Relaxed structures: VMoN2

A uniaxial stress strained VMoN2 along [11-20]. Positive strain is tensile. The atoms and the rest of the lattice relaxed, so that the only stress is the imposed one.

VMoN2 (P-6m2), +0.5% uniaxial strain along [11-20], relaxed in PBE (VASP):
{"group": "Amm2", "cell": {"a": 5.47, "b": 2.836, "c": 4.882}, "sites": [["Mo", "2b", 0.5, 0, 0.6668], ["N", "4c", 0.2418, 0, 0.3332], ["V", "2a", 0, 0, 0.6668]]}

VMoN2 (P-6m2), +1% uniaxial strain along [11-20], relaxed in PBE (VASP):
{"group": "Amm2", "cell": {"a": 5.465, "b": 2.85, "c": 4.877}, "sites": [["Mo", "2b", 0.5, 0, 0.6669], ["N", "4c", 0.2419, 0, 0.3331], ["V", "2a", 0, 0, 0.6669]]}

VMoN2 (P-6m2), +1.5% uniaxial strain along [11-20], relaxed in PBE (VASP):
{"group": "Amm2", "cell": {"a": 5.461, "b": 2.864, "c": 4.872}, "sites": [["Mo", "2b", 0.5, 0, 0.667], ["N", "4c", 0.242, 0, 0.333], ["V", "2a", 0, 0, 0.667]]}

VMoN2 (P-6m2), +1.5% uniaxial strain along [11-20], other dimensions held, relaxed in PBE (VASP):
{"group": "Amm2", "cell": {"a": 5.474, "b": 2.864, "c": 4.888}, "sites": [["Mo", "2b", 0.5, 0, 0.6669], ["N", "4c", 0.2421, 0, 0.3331], ["V", "2a", 0, 0, 0.6669]]}
